Tetragonal Co2NbSi3 from first principles

This crystal was derived from Co2WSi3 (P-4m2; itself made from CoSi2 by substitution) by replacing W by Nb.

How was it computed?
The geometry is from r2SCAN (our DFT code, 500 eV cutoff) under symmetry constraints. Values from the hybrid HSE06 (our DFT code), PBEsol (our DFT code) and the machine-learned potential PET-OMat-S follow a separate relaxation.

Computing times, on virtual CPUs of a shared AMD EPYC server
Method | k-points | One run
r2SCAN (our DFT code) | 10×10×7 | 57 s on 1 CPU
PBEsol (our DFT code) | 10×10×7 | 30 s on 1 CPU
r2SCAN (our DFT code, second run) | 10×10×7 | 33 s on 1 CPU
MVS (VASP) | 10×10×7 | not given
HSE06 (our DFT code) | 10×10×7 | 50 s on 6 CPUs
PET-OMat-S | n/a | under 1 s on 1 CPU
One run is the wall time to compute the 6-atom cell from scratch, at fixed geometry with those k-points, plus any analysis of its bands, orbitals and charges, which differs between methods.

The properties listed below are for a state with no moment on Co. HSE06 tends to make a metal's bands too wide and its moments too large, so a GGA is often nearer to measurement. The density of states is a broadened average over interpolated bands, and can be 20% or more from the value at the Fermi level itself.

Where are the atoms?
{"space_group": "P-4m2 (No. 115)", "abc_angstrom": [3.849, 3.849, 5.612], "angles": [90, 90, 90], "sites": [["Si", "1c", 0.5, 0.5, 0.5], ["Si", "1a", 0, 0, 0], ["Si", "1d", 0, 0, 0.5], ["Co", "2g", 0, 0.5, 0.2553], ["Nb", "1b", 0.5, 0.5, 0]]}

What is known of its stability?
At 0 K, r2SCAN finds no imaginary vibration at the zone centre.

What does the calculation predict?
Property | r2SCAN | HSE06 | PBEsol | PET-OMat-S
Formation energy (eV/atom) | −0.407 | −0.315 | −0.537 | −0.433
Volume per atom (Å³) | 13.85 | 13.67 | 13.73 | 14.09
Bulk modulus (GPa) | n/a | 198 | 193 | 167
Density of states at E_F (states/eV per atom) | 0.43 | 0.29 | 0.45 | n/a
Shear modulus (GPa) | n/a | 89 | 81 | 49
Debye temperature from elasticity (K) | n/a | 536 | 514 | 404
Highest phonon at Γ (cm⁻¹) | 385 | 396 | 383 | 359

It has no band gap in r2SCAN, and the states at the Fermi level are mainly Nb d, Co d and Si p. It has none in HSE06 either.